Relaxed structures: RuNiCu8Al2

One point defect at a time was put into RuNiCu8Al2: Al vacancy (next to 8 Cu); Ru-on-Cu antisite (site 8 of 8). The perfect cell has 36 atoms. Its lattice was held, and the atoms relaxed.

RuNiCu8Al2 (P3m1), relaxed in optPBE-vdW (VASP):
{"group": "P3m1", "cell": {"a": 4.149, "c": 10.143}, "sites": [["Al", "1a", 0, 0, 0.9994], ["Al", "1c", "2/3", "1/3", 0.3403], ["Cu", "1a", 0, 0, 0.25], ["Cu", "1a", 0, 0, 0.5047], ["Cu", "1a", 0, 0, 0.7553], ["Cu", "1b", "1/3", "2/3", 0.164], ["Cu", "1b", "1/3", "2/3", 0.4108], ["Cu", "1b", "1/3", "2/3", 0.9154], ["Cu", "1c", "2/3", "1/3", 0.0863], ["Cu", "1c", "2/3", "1/3", 0.8308], ["Ni", "1c", "2/3", "1/3", 0.5821], ["Ru", "1b", "1/3", "2/3", 0.6608]]}

RuNiCu8Al2 (P3m1), relaxed in r2SCAN+SOC (our DFT code):
{"group": "P3m1", "cell": {"a": 4.079, "c": 9.979}, "sites": [["Al", "1a", 0, 0, 0.999], ["Al", "1c", "2/3", "1/3", 0.3399], ["Cu", "1a", 0, 0, 0.2492], ["Cu", "1a", 0, 0, 0.5035], ["Cu", "1a", 0, 0, 0.7548], ["Cu", "1b", "1/3", "2/3", 0.1642], ["Cu", "1b", "1/3", "2/3", 0.4109], ["Cu", "1b", "1/3", "2/3", 0.9156], ["Cu", "1c", "2/3", "1/3", 0.0867], ["Cu", "1c", "2/3", "1/3", 0.832], ["Ni", "1c", "2/3", "1/3", 0.5829], ["Ru", "1b", "1/3", "2/3", 0.6612]]}

A neutral Al vacancy (next to 8 Cu) in RuNiCu8Al2 (P3m1), 36-atom cell, relaxed in r2SCAN (our DFT code):
{"group": "P31m", "cell": {"a": 7.064, "c": 9.98}, "sites": [["Al", "2b", "1/3", "2/3", 0.9958], ["Al", "3c", 0, 0.3247, 0.3359], ["Cu", "1a", 0, 0, 0.2239], ["Cu", "1a", 0, 0, 0.5047], ["Cu", "1a", 0, 0, 0.7867], ["Cu", "2b", "1/3", "2/3", 0.2512], ["Cu", "2b", "1/3", "2/3", 0.503], ["Cu", "2b", "1/3", "2/3", 0.7486], ["Cu", "3c", 0, 0.3081, 0.0787], ["Cu", "3c", 0, 0.3498, 0.8285], ["Cu", "3c", 0, 0.652, 0.1675], ["Cu", "3c", 0, 0.6614, 0.4158], ["Cu", "3c", 0, 0.6902, 0.923], ["Ni", "3c", 0, 0.3391, 0.58], ["Ru", "3c", 0, 0.681, 0.6668]]}

A neutral Al vacancy (next to 8 Cu) in RuNiCu8Al2 (P3m1), 36-atom cell, relaxed in PBEsol (our DFT code):
{"group": "P31m", "cell": {"a": 7.044, "c": 9.952}, "sites": [["Al", "2b", "1/3", "2/3", 0.0014], ["Al", "3c", 0, 0.6796, 0.6659], ["Cu", "1a", 0, 0, 0.2122], ["Cu", "1a", 0, 0, 0.4949], ["Cu", "1a", 0, 0, 0.7835], ["Cu", "2b", "1/3", "2/3", 0.249], ["Cu", "2b", "1/3", "2/3", 0.4935], ["Cu", "2b", "1/3", "2/3", 0.7447], ["Cu", "3c", 0, 0.3106, 0.0773], ["Cu", "3c", 0, 0.342, 0.5835], ["Cu", "3c", 0, 0.351, 0.8325], ["Cu", "3c", 0, 0.6509, 0.1733], ["Cu", "3c", 0, 0.696, 0.9239], ["Ni", "3c", 0, 0.6619, 0.4211], ["Ru", "3c", 0, 0.3194, 0.3329]]}

A neutral Al vacancy (next to 8 Cu) in RuNiCu8Al2 (P3m1), 36-atom cell, relaxed in optPBE-vdW (VASP):
{"group": "P31m", "cell": {"a": 7.185, "c": 10.143}, "sites": [["Al", "2b", "1/3", "2/3", 0.0022], ["Al", "3c", 0, 0.6766, 0.6639], ["Cu", "1a", 0, 0, 0.2168], ["Cu", "1a", 0, 0, 0.4932], ["Cu", "1a", 0, 0, 0.7771], ["Cu", "2b", "1/3", "2/3", 0.2486], ["Cu", "2b", "1/3", "2/3", 0.4938], ["Cu", "2b", "1/3", "2/3", 0.7462], ["Cu", "3c", 0, 0.3113, 0.0781], ["Cu", "3c", 0, 0.3395, 0.5844], ["Cu", "3c", 0, 0.3494, 0.833], ["Cu", "3c", 0, 0.6521, 0.173], ["Cu", "3c", 0, 0.6947, 0.9225], ["Ni", "3c", 0, 0.6628, 0.4213], ["Ru", "3c", 0, 0.3214, 0.3339]]}

A neutral Al vacancy (next to 8 Cu) in RuNiCu8Al2 (P3m1), 36-atom cell, relaxed in r2SCAN+SOC (our DFT code):
{"group": "P31m", "cell": {"a": 7.064, "c": 9.979}, "sites": [["Al", "2b", "1/3", "2/3", 0.0046], ["Al", "3c", 0, 0.6751, 0.664], ["Cu", "1a", 0, 0, 0.2133], ["Cu", "1a", 0, 0, 0.4948], ["Cu", "1a", 0, 0, 0.7756], ["Cu", "2b", "1/3", "2/3", 0.2516], ["Cu", "2b", "1/3", "2/3", 0.4973], ["Cu", "2b", "1/3", "2/3", 0.7492], ["Cu", "3c", 0, 0.3096, 0.077], ["Cu", "3c", 0, 0.3383, 0.5841], ["Cu", "3c", 0, 0.3478, 0.8325], ["Cu", "3c", 0, 0.6501, 0.1715], ["Cu", "3c", 0, 0.6918, 0.9211], ["Ni", "3c", 0, 0.6608, 0.42], ["Ru", "3c", 0, 0.3191, 0.3331]]}

A neutral Ru-on-Cu antisite (site 8 of 8) in RuNiCu8Al2 (P3m1), 36-atom cell, relaxed in r2SCAN (our DFT code) (doubtful: the result may have an error that comes from the set-up or the analysis):
{"group": "P31m", "cell": {"a": 7.064, "c": 9.98}, "sites": [["Al", "3c", 0, 0.3368, 0.9998], ["Al", "3c", 0, 0.6745, 0.3394], ["Cu", "1a", 0, 0, 0.1826], ["Cu", "1a", 0, 0, 0.4268], ["Cu", "2b", "1/3", "2/3", 0.1595], ["Cu", "2b", "1/3", "2/3", 0.4064], ["Cu", "2b", "1/3", "2/3", 0.9117], ["Cu", "3c", 0, 0.3339, 0.7553], ["Cu", "3c", 0, 0.3377, 0.5038], ["Cu", "3c", 0, 0.3425, 0.2491], ["Cu", "3c", 0, 0.6591, 0.8277], ["Cu", "3c", 0, 0.6723, 0.085], ["Ni", "3c", 0, 0.6701, 0.581], ["Ru", "1a", 0, 0, 0.6745], ["Ru", "1a", 0, 0, 0.9231], ["Ru", "2b", "1/3", "2/3", 0.6573]]}

A neutral Ru-on-Cu antisite (site 8 of 8) in RuNiCu8Al2 (P3m1), 36-atom cell, relaxed in PBEsol (our DFT code) (doubtful: the result may have an error that comes from the set-up or the analysis):
{"group": "P31m", "cell": {"a": 7.044, "c": 9.952}, "sites": [["Al", "3c", 0, 0.3223, 0.6603], ["Al", "3c", 0, 0.6599, 0.0002], ["Cu", "1a", 0, 0, 0.5671], ["Cu", "1a", 0, 0, 0.8123], ["Cu", "2b", "1/3", "2/3", 0.0917], ["Cu", "2b", "1/3", "2/3", 0.5966], ["Cu", "2b", "1/3", "2/3", 0.8437], ["Cu", "3c", 0, 0.3247, 0.9146], ["Cu", "3c", 0, 0.3378, 0.1727], ["Cu", "3c", 0, 0.6542, 0.7509], ["Cu", "3c", 0, 0.6592, 0.4959], ["Cu", "3c", 0, 0.6637, 0.2449], ["Ni", "3c", 0, 0.3271, 0.4187], ["Ru", "1a", 0, 0, 0.0721], ["Ru", "1a", 0, 0, 0.3204], ["Ru", "2b", "1/3", "2/3", 0.345]]}

A neutral Ru-on-Cu antisite (site 8 of 8) in RuNiCu8Al2 (P3m1), 36-atom cell, relaxed in optPBE-vdW (VASP) (doubtful: the result may have an error that comes from the set-up or the analysis):
{"group": "P31m", "cell": {"a": 7.185, "c": 10.143}, "sites": [["Al", "3c", 0, 0.3187, 0.6576], ["Al", "3c", 0, 0.6606, 0.0012], ["Cu", "1a", 0, 0, 0.5608], ["Cu", "1a", 0, 0, 0.8067], ["Cu", "2b", "1/3", "2/3", 0.0951], ["Cu", "2b", "1/3", "2/3", 0.6013], ["Cu", "2b", "1/3", "2/3", 0.8482], ["Cu", "3c", 0, 0.3239, 0.9128], ["Cu", "3c", 0, 0.3351, 0.1718], ["Cu", "3c", 0, 0.6504, 0.7516], ["Cu", "3c", 0, 0.6557, 0.4968], ["Cu", "3c", 0, 0.6604, 0.2456], ["Ni", "3c", 0, 0.3239, 0.4175], ["Ru", "1a", 0, 0, 0.0672], ["Ru", "1a", 0, 0, 0.3143], ["Ru", "2b", "1/3", "2/3", 0.3483]]}

A neutral Ru-on-Cu antisite (site 8 of 8) in RuNiCu8Al2 (P3m1), 36-atom cell, relaxed in r2SCAN+SOC (our DFT code) (doubtful: the result may have an error that comes from the set-up or the analysis):
{"group": "P31m", "cell": {"a": 7.064, "c": 9.979}, "sites": [["Al", "3c", 0, 0.3252, 0.6605], ["Al", "3c", 0, 0.6629, 0.0003], ["Cu", "1a", 0, 0, 0.5726], ["Cu", "1a", 0, 0, 0.8169], ["Cu", "2b", "1/3", "2/3", 0.0886], ["Cu", "2b", "1/3", "2/3", 0.594], ["Cu", "2b", "1/3", "2/3", 0.8408], ["Cu", "3c", 0, 0.3275, 0.9149], ["Cu", "3c", 0, 0.3407, 0.1722], ["Cu", "3c", 0, 0.6572, 0.7509], ["Cu", "3c", 0, 0.662, 0.4962], ["Cu", "3c", 0, 0.6659, 0.2447], ["Ni", "3c", 0, 0.3296, 0.419], ["Ru", "1a", 0, 0, 0.0765], ["Ru", "1a", 0, 0, 0.3249], ["Ru", "2b", "1/3", "2/3", 0.343]]}
